Relaxed structures: Ti2WMoS8

One point defect at a time was put into Ti2WMoS8: S vacancy (next to 2 Ti and 1 W); S vacancy (next to 2 Mo and 1 Ti); Mo-on-Ti antisite (site 1 of 2). The perfect cell has 24 atoms. Its lattice was held, and the atoms relaxed.

Ti2WMoS8 (Pmm2), relaxed in r2SCAN+D3(BJ):
{"group": "Pmm2", "cell": {"a": 3.217, "b": 12.143, "c": 5.674}, "sites": [["Mo", "1b", 0, 0.5, 0.8365], ["S", "2g", 0, 0.1279, 0.8334], ["S", "2g", 0, 0.3739, 0.1665], ["S", "2h", 0.5, 0.1237, 0.3295], ["S", "2h", 0.5, 0.3753, 0.6707], ["Ti", "1c", 0.5, 0, 0.6811], ["Ti", "1d", 0.5, 0.5, 0.3267], ["W", "1a", 0, 0, 0.1554]]}

Ti2WMoS8 (Pmm2), relaxed in rVV10:
{"group": "Pmm2", "cell": {"a": 3.262, "b": 12.206, "c": 5.75}, "sites": [["Mo", "1b", 0, 0.5, 0.836], ["S", "2g", 0, 0.1286, 0.8329], ["S", "2g", 0, 0.3732, 0.167], ["S", "2h", 0.5, 0.125, 0.3297], ["S", "2h", 0.5, 0.3741, 0.6705], ["Ti", "1c", 0.5, 0, 0.6794], ["Ti", "1d", 0.5, 0.5, 0.3279], ["W", "1a", 0, 0, 0.1565]]}

A neutral S vacancy (next to 2 Ti and 1 W) in Ti2WMoS8 (Pmm2), 24-atom cell, relaxed in r2SCAN+D3(BJ):
23
Lattice="6.4337 0 0 -3.2168 0 -5.6737 0 12.1427 0" pbc="T T T"
S 0 4.525 -4.727
S 3.217 4.524 -4.723
S 0 7.59 -4.726
S 3.217 7.595 -4.725
W 0 12.106 -4.734
W 3.217 12.122 -4.556
S -1.585 1.527 -3.803
S 1.585 1.527 -3.803
Ti -1.61 6.059 -3.833
Ti 1.61 6.059 -3.833
S -1.597 10.555 -3.799
S 1.597 10.555 -3.799
Ti 1.798 12.096 -1.978
Ti 4.636 12.096 -1.978
S 1.606 4.549 -1.869
S 4.828 4.549 -1.869
S 1.606 7.569 -1.867
S 4.828 7.569 -1.867
S 0 11.084 -0.956
S 3.217 1.533 -0.914
Mo 0 6.059 -0.917
Mo 3.217 6.059 -0.92
S 3.217 10.528 -0.939

A neutral S vacancy (next to 2 Ti and 1 W) in Ti2WMoS8 (Pmm2), 24-atom cell, relaxed in rVV10:
23
Lattice="6.525 0 0 -3.2625 0 -5.7502 0 12.2058 0" pbc="T T T"
S 0 4.54 -4.793
S 3.262 4.536 -4.789
S 0 7.633 -4.792
S 3.262 7.639 -4.79
W 0 12.17 -4.795
W 3.262 12.188 -4.611
S -1.608 1.553 -3.851
S 1.608 1.553 -3.851
Ti -1.634 6.087 -3.875
Ti 1.634 6.087 -3.875
S -1.619 10.595 -3.846
S 1.619 10.595 -3.846
Ti 1.827 12.164 -2.003
Ti 4.698 12.164 -2.003
S 1.629 4.552 -1.899
S 4.896 4.552 -1.899
S 1.628 7.622 -1.897
S 4.897 7.622 -1.897
S 3.262 10.57 -0.951
S 0 11.159 -0.968
S 3.262 1.556 -0.924
Mo 0 6.087 -0.94
Mo 3.262 6.088 -0.944

A neutral S vacancy (next to 2 Mo and 1 Ti) in Ti2WMoS8 (Pmm2), 24-atom cell, relaxed in r2SCAN+D3(BJ):
23
Lattice="6.4337 0 0 -3.2168 0 -5.6737 0 12.1427 0" pbc="T T T"
W -0.008 0.013 -4.789
W 3.225 0.013 -4.789
S 0.012 7.697 -4.773
S 3.204 7.697 -4.773
S 0.022 4.532 -4.668
S 3.195 4.532 -4.668
Ti -1.608 6.152 -4.058
S -1.608 1.517 -3.794
S 1.608 1.509 -3.802
Ti 1.608 6.109 -3.804
S -1.608 10.654 -3.792
S 1.608 10.659 -3.802
S 1.608 4.546 -1.851
S 4.825 7.111 -1.94
S 1.608 7.624 -1.876
Ti 1.608 0.014 -1.798
Ti 4.825 0.017 -1.804
S 0 1.568 -0.943
S 3.217 1.568 -0.943
S 0 10.605 -0.946
S 3.217 10.605 -0.946
Mo 0.13 6.071 -0.827
Mo 3.087 6.071 -0.827

A neutral S vacancy (next to 2 Mo and 1 Ti) in Ti2WMoS8 (Pmm2), 24-atom cell, relaxed in rVV10:
23
Lattice="6.525 0 0 -3.2625 0 -5.7502 0 12.2058 0" pbc="T T T"
W -0.011 0.017 -4.84
W 3.273 0.017 -4.84
S 0.013 7.746 -4.841
S 3.249 7.746 -4.841
S 0.02 4.541 -4.74
S 3.243 4.541 -4.74
Ti -1.631 6.18 -4.122
Ti 1.631 6.137 -3.86
S -1.631 1.545 -3.834
S 1.631 1.534 -3.844
S -1.631 10.697 -3.833
S 1.631 10.705 -3.844
S 4.894 7.134 -1.973
S 1.631 4.549 -1.892
S 1.631 7.679 -1.919
Ti 1.631 0.018 -1.819
Ti 4.894 0.021 -1.828
S 0 1.59 -0.95
S 3.263 1.59 -0.95
S 0 10.654 -0.954
S 3.263 10.654 -0.954
Mo 0.139 6.099 -0.844
Mo 3.124 6.099 -0.844

A neutral Mo-on-Ti antisite (site 1 of 2) in Ti2WMoS8 (Pmm2), 24-atom cell, relaxed in r2SCAN+D3(BJ):
{"group": "Amm2", "cell": {"a": 12.143, "b": 6.434, "c": 11.347}, "sites": [["Mo", "2b", 0.5, 0, 0.5848], ["Mo", "4e", 0.5, 0.2491, 0.833], ["S", "4c", 0.1235, 0, 0.5845], ["S", "4c", 0.1238, 0, 0.0839], ["S", "4c", 0.3748, 0, 0.418], ["S", "4c", 0.3757, 0, 0.9164], ["S", "8f", 0.128, 0.2499, 0.3323], ["S", "8f", 0.3753, 0.249, 0.6679], ["Ti", "2a", 0, 0, 0.408], ["Ti", "2a", 0, 0, 0.9084], ["Ti", "2b", 0.5, 0, 0.0839], ["W", "4d", 0, 0.2488, 0.1712]]}

A neutral Mo-on-Ti antisite (site 1 of 2) in Ti2WMoS8 (Pmm2), 24-atom cell, relaxed in rVV10:
{"group": "Amm2", "cell": {"a": 12.206, "b": 6.525, "c": 11.5}, "sites": [["Mo", "2b", 0.5, 0, 0.5847], ["Mo", "4e", 0.5, 0.2489, 0.833], ["S", "4c", 0.125, 0, 0.5844], ["S", "4c", 0.1253, 0, 0.0839], ["S", "4c", 0.3737, 0, 0.4178], ["S", "4c", 0.3744, 0, 0.9166], ["S", "8f", 0.1285, 0.2499, 0.3325], ["S", "8f", 0.3741, 0.2493, 0.6676], ["Ti", "2a", 0, 0, 0.4094], ["Ti", "2a", 0, 0, 0.9097], ["Ti", "2b", 0.5, 0, 0.0837], ["W", "4d", 0, 0.2491, 0.1703]]}
